Relaxed structures: Ti4CuZn

In Ti4CuZn, every Ti atom was replaced by Zr or Hf. Each began in the structure of Ti4CuZn, and the atoms and the lattice relaxed within its symmetry.

Ti4CuZn (P4/mmm), relaxed in OFR2 (VASP):
{"group": "P4/mmm", "cell": {"a": 2.93, "c": 10.758}, "sites": [["Cu", "1a", 0, 0, 0], ["Ti", "2g", 0, 0, 0.3333], ["Ti", "2h", 0.5, 0.5, 0.1578], ["Zn", "1d", 0.5, 0.5, 0.5]]}

Ti4CuZn (P4/mmm), relaxed in r2SCAN+SOC (our DFT code):
{"group": "P4/mmm", "cell": {"a": 2.95, "c": 10.778}, "sites": [["Cu", "1a", 0, 0, 0], ["Ti", "2g", 0, 0, 0.3333], ["Ti", "2h", 0.5, 0.5, 0.1579], ["Zn", "1d", 0.5, 0.5, 0.5]]}

Ti4CuZn (P4/mmm), relaxed in HSE06 (our DFT code):
{"group": "P4/mmm", "cell": {"a": 2.954, "c": 10.811}, "sites": [["Cu", "1a", 0, 0, 0], ["Ti", "2g", 0, 0, 0.3323], ["Ti", "2h", 0.5, 0.5, 0.1612], ["Zn", "1d", 0.5, 0.5, 0.5]]}

Zr4CuZn (P4/mmm), relaxed in PBEsol (our DFT code):
{"group": "P4/mmm", "cell": {"a": 3.216, "c": 11.124}, "sites": [["Cu", "1a", 0, 0, 0], ["Zn", "1d", 0.5, 0.5, 0.5], ["Zr", "2g", 0, 0, 0.3416], ["Zr", "2h", 0.5, 0.5, 0.1509]]}

Zr4CuZn (P4/mmm), relaxed in OFR2 (VASP):
{"group": "P4/mmm", "cell": {"a": 3.229, "c": 11.164}, "sites": [["Cu", "1a", 0, 0, 0], ["Zn", "1d", 0.5, 0.5, 0.5], ["Zr", "2g", 0, 0, 0.3418], ["Zr", "2h", 0.5, 0.5, 0.151]]}

Zr4CuZn (P4/mmm), relaxed in r2SCAN+SOC (our DFT code):
{"group": "P4/mmm", "cell": {"a": 3.249, "c": 11.274}, "sites": [["Cu", "1a", 0, 0, 0], ["Zn", "1d", 0.5, 0.5, 0.5], ["Zr", "2g", 0, 0, 0.3417], ["Zr", "2h", 0.5, 0.5, 0.151]]}

Zr4CuZn (P4/mmm), relaxed in HSE06 (our DFT code):
{"group": "P4/mmm", "cell": {"a": 3.25, "c": 11.377}, "sites": [["Cu", "1a", 0, 0, 0], ["Zn", "1d", 0.5, 0.5, 0.5], ["Zr", "2g", 0, 0, 0.3404], ["Zr", "2h", 0.5, 0.5, 0.1535]]}

Hf4CuZn (P4/mmm), relaxed in OFR2 (VASP):
{"group": "P4/mmm", "cell": {"a": 3.159, "c": 11.176}, "sites": [["Cu", "1a", 0, 0, 0], ["Hf", "2g", 0, 0, 0.3392], ["Hf", "2h", 0.5, 0.5, 0.1532], ["Zn", "1d", 0.5, 0.5, 0.5]]}

Hf4CuZn (P4/mmm), relaxed in r2SCAN+SOC (our DFT code):
{"group": "P4/mmm", "cell": {"a": 3.182, "c": 11.247}, "sites": [["Cu", "1a", 0, 0, 0], ["Hf", "2g", 0, 0, 0.3391], ["Hf", "2h", 0.5, 0.5, 0.1532], ["Zn", "1d", 0.5, 0.5, 0.5]]}

Zr4CuZn (P4/mmm), held on the lattice of Ti4CuZn, relaxed in r2SCAN (our DFT code):
{"group": "P4/mmm", "cell": {"a": 2.952, "c": 10.764}, "sites": [["Cu", "1a", 0, 0, 0], ["Zn", "1d", 0.5, 0.5, 0.5], ["Zr", "2g", 0, 0, 0.3428], ["Zr", "2h", 0.5, 0.5, 0.1504]]}

Zr4CuZn (P4/mmm), held on the lattice of Ti4CuZn, relaxed in PBEsol (our DFT code):
{"group": "P4/mmm", "cell": {"a": 2.897, "c": 10.9}, "sites": [["Cu", "1a", 0, 0, 0], ["Zn", "1d", 0.5, 0.5, 0.5], ["Zr", "2g", 0, 0, 0.3421], ["Zr", "2h", 0.5, 0.5, 0.15]]}

Zr4CuZn (P4/mmm), held on the lattice of Ti4CuZn, relaxed in OFR2 (VASP):
{"group": "P4/mmm", "cell": {"a": 2.934, "c": 10.729}, "sites": [["Cu", "1a", 0, 0, 0], ["Zn", "1d", 0.5, 0.5, 0.5], ["Zr", "2g", 0, 0, 0.3427], ["Zr", "2h", 0.5, 0.5, 0.1503]]}

Zr4CuZn (P4/mmm), held on the lattice of Ti4CuZn, relaxed in r2SCAN+SOC (our DFT code):
{"group": "P4/mmm", "cell": {"a": 2.952, "c": 10.768}, "sites": [["Cu", "1a", 0, 0, 0], ["Zn", "1d", 0.5, 0.5, 0.5], ["Zr", "2g", 0, 0, 0.3428], ["Zr", "2h", 0.5, 0.5, 0.1504]]}

Zr4CuZn (P4/mmm), held on the lattice of Ti4CuZn, relaxed in HSE06 (our DFT code):
{"group": "P4/mmm", "cell": {"a": 2.955, "c": 10.804}, "sites": [["Cu", "1a", 0, 0, 0], ["Zn", "1d", 0.5, 0.5, 0.5], ["Zr", "2g", 0, 0, 0.3415], ["Zr", "2h", 0.5, 0.5, 0.1513]]}
